Relaxed structures: AgCuIn4

The outermost plane of In on both faces of a (100) film of AgCuIn4 was replaced by Al, Pd or Sn. The film has 18 atoms in its cell. They relaxed, at the in-plane lattice that an earlier step gave it.

A (100) film of AgCuIn4, about 10 Å thick, relaxed in PBEsol:
18
Lattice="6.7726 0 0 0 5.3469 0 0 0 21.9122" pbc="T T F"
In 1.247 1.715 6.601
In 5.525 3.632 6.601
Ag 3.386 0 7.519
Cu 3.386 2.673 7.935
In 5.692 1.234 8.626
In 1.081 4.113 8.626
In 2.268 1.298 9.971
In 4.504 4.049 9.971
Cu 0 0 10.956
Ag 0 2.673 10.956
In 4.504 1.298 11.941
In 2.268 4.049 11.941
In 1.081 1.234 13.286
In 5.692 4.113 13.286
Cu 3.386 2.673 13.977
Ag 3.386 0 14.393
In 5.525 1.715 15.311
In 1.247 3.632 15.311

A (100) film of AgCuIn4, about 10 Å thick, with Al for the outermost In, relaxed in PBEsol:
18
Lattice="6.7726 0 0 0 5.3469 0 0 0 21.7107" pbc="T T F"
Al 1.309 1.564 7.05
Al 5.463 3.783 7.05
Ag 3.386 0 7.435
Cu 3.386 2.673 7.807
In 5.683 1.24 8.443
In 1.089 4.107 8.443
In 2.266 1.308 9.918
In 4.506 4.039 9.918
Cu 0 0 10.855
Ag 0 2.673 10.855
In 4.506 1.308 11.793
In 2.266 4.039 11.793
In 1.089 1.24 13.267
In 5.683 4.107 13.267
Cu 3.386 2.673 13.903
Ag 3.386 0 14.276
Al 5.463 1.564 14.66
Al 1.309 3.783 14.66

A (100) film of AgCuIn4, about 10 Å thick, with Pd for the outermost In, relaxed in PBEsol:
18
Lattice="6.7726 0 0 0 5.3469 0 0 0 21.7107" pbc="T T F"
Ag 3.386 0 7.28
Pd 1.169 1.523 7.625
Pd 5.604 3.824 7.625
Cu 3.386 2.673 7.855
In 5.528 1.203 8.41
In 1.245 4.144 8.41
In 2.264 1.312 10.009
In 4.509 4.035 10.009
Cu 0 0 10.855
Ag 0 2.673 10.855
In 4.509 1.312 11.702
In 2.264 4.035 11.702
In 1.245 1.203 13.3
In 5.528 4.144 13.3
Cu 3.386 2.673 13.855
Pd 5.604 1.523 14.086
Pd 1.169 3.824 14.086
Ag 3.386 0 14.431

A (100) film of AgCuIn4, about 10 Å thick, with Sn for the outermost In, relaxed in PBEsol:
18
Lattice="6.7726 0 0 0 5.3469 0 0 0 21.7107" pbc="T T F"
Sn 1.208 1.624 6.476
Sn 5.565 3.723 6.476
Ag 3.386 0 7.439
Cu 3.386 2.673 7.723
In 5.726 1.235 8.429
In 1.046 4.112 8.429
In 2.266 1.328 9.805
In 4.506 4.019 9.805
Cu 0 0 10.855
Ag 0 2.673 10.855
In 4.506 1.328 11.906
In 2.266 4.019 11.906
In 1.046 1.235 13.282
In 5.726 4.112 13.282
Cu 3.386 2.673 13.987
Ag 3.386 0 14.272
Sn 5.565 1.624 15.235
Sn 1.208 3.723 15.235
